Relaxed structures: Y3RhGe3

One point defect at a time was put into Y3RhGe3: Ge vacancy (next to 1 Ge, 1 Rh and 7 Y); Ge-on-Rh antisite. The perfect cell has 28 atoms. Its lattice was held, and the atoms relaxed.

A neutral Ge vacancy (next to 1 Ge, 1 Rh and 7 Y) in Y3RhGe3 (P-1), 28-atom cell, relaxed in r2SCAN:
27
Lattice="-5.3723 2.1317 -0.0027 5.3723 6.3951 0.0027 -0.6085 -2.1317 -12.9597" pbc="T T T"
Ge 0.38 0.002 -11.972
Ge 0.361 4.255 -11.951
Y -2.049 2.125 -11.941
Y 3.314 4.261 -11.935
Y -4.492 0.007 -9.999
Y 0.877 2.126 -9.969
Ge -1.319 0.003 -9.87
Ge -1.318 4.263 -9.861
Y 3.212 4.256 -8.066
Y -2.121 2.148 -8.036
Rh 0.023 0.023 -7.591
Rh 0.04 4.256 -7.602
Ge 1.195 2.138 -7.088
Ge 1.166 6.404 -7.12
Ge -1.801 0.032 -5.833
Ge -1.81 4.244 -5.815
Rh -0.749 6.409 -5.555
Rh -0.621 2.125 -5.361
Y -3.855 2.092 -4.929
Y 1.467 4.327 -4.927
Ge 0.721 2.135 -3.101
Y 4.007 6.295 -2.967
Y -1.511 4.314 -2.934
Y -3.911 2.122 -0.986
Ge -0.983 2.111 -1.01
Y 1.464 4.265 -0.986
Ge -0.923 6.397 -0.945

A neutral Ge vacancy (next to 1 Ge, 1 Rh and 7 Y) in Y3RhGe3 (P-1), 28-atom cell, relaxed in PBEsol:
27
Lattice="-5.318 2.1154 0.0012 5.318 6.3462 -0.0012 -0.5929 -2.1155 -12.8147" pbc="T T T"
Ge 0.364 0.004 -11.855
Y -2.029 2.113 -11.807
Ge 0.348 4.221 -11.828
Y 3.282 4.227 -11.803
Y -4.438 0.007 -9.895
Y 0.878 2.109 -9.864
Ge -1.303 0.003 -9.762
Ge -1.302 4.23 -9.752
Y -2.112 2.129 -7.95
Y 3.176 4.224 -7.98
Rh 0.019 0.021 -7.514
Rh 0.031 4.222 -7.518
Ge 1.168 6.352 -7.053
Ge 1.192 2.121 -7.005
Ge -1.792 0.031 -5.765
Ge -1.803 4.208 -5.747
Rh -0.726 6.357 -5.472
Rh -0.61 2.109 -5.289
Y -3.815 2.058 -4.851
Y 1.463 4.308 -4.856
Ge 0.727 2.12 -3.067
Y -1.482 4.277 -2.9
Y 3.966 6.261 -2.932
Y -3.858 2.102 -0.982
Ge -0.937 2.1 -0.981
Y 1.467 4.237 -0.987
Ge -0.885 6.349 -0.936

A neutral Ge-on-Rh antisite in Y3RhGe3 (P-1), 28-atom cell, relaxed in r2SCAN:
28
Lattice="-5.3723 2.1317 -0.0027 5.3723 6.3951 0.0027 -0.6085 -2.1317 -12.9597" pbc="T T T"
Ge 0.344 0.001 -11.98
Y -2.074 2.124 -11.979
Ge 0.279 4.267 -11.989
Y 3.299 4.272 -11.964
Y -4.509 0.007 -9.953
Y 0.884 2.134 -10.021
Ge -1.359 4.261 -9.952
Ge -1.355 0.007 -9.933
Y -2.137 2.131 -8.097
Y 3.207 4.271 -8.069
Rh 0.11 0.048 -7.813
Rh 0.102 4.24 -7.848
Ge 1.135 2.153 -7.091
Ge 0.939 6.394 -7.002
Ge -1.738 -0.01 -5.969
Ge -1.724 4.254 -5.98
Rh -0.691 2.117 -5.285
Y -3.857 2.092 -4.944
Y 1.501 4.299 -4.943
Ge -0.815 6.385 -4.805
Ge 0.782 2.13 -3.099
Y -1.49 4.194 -2.951
Y -1.46 0.064 -2.948
Ge 0.962 6.391 -2.86
Ge -0.945 2.131 -0.964
Y -3.89 2.174 -0.993
Y 1.491 4.214 -1.018
Ge -0.886 6.392 -0.986

A neutral Ge-on-Rh antisite in Y3RhGe3 (P-1), 28-atom cell, relaxed in PBEsol:
28
Lattice="-5.318 2.1154 0.0012 5.318 6.3462 -0.0012 -0.5929 -2.1155 -12.8147" pbc="T T T"
Ge 0.338 -0.001 -11.85
Ge 0.29 4.234 -11.863
Y -2.05 2.112 -11.844
Y 3.271 4.233 -11.831
Y 0.875 2.122 -9.911
Y -4.462 0 -9.841
Ge -1.344 0.009 -9.824
Ge -1.354 4.228 -9.837
Y -2.139 2.114 -8.017
Y 3.166 4.241 -7.992
Rh 0.075 0.062 -7.702
Rh 0.079 4.197 -7.742
Ge 1.161 2.138 -7.018
Ge 0.935 6.346 -6.928
Ge -1.747 -0.009 -5.895
Ge -1.709 4.221 -5.904
Rh -0.657 2.097 -5.251
Y -3.8 2.076 -4.88
Y 1.506 4.265 -4.883
Ge -0.777 6.337 -4.751
Ge 0.781 2.113 -3.069
Y -1.431 0.063 -2.916
Y -1.465 4.161 -2.916
Ge 0.968 6.343 -2.825
Ge -0.907 2.114 -0.951
Y -3.837 2.155 -0.979
Y 1.488 4.183 -1.004
Ge -0.871 6.343 -0.979
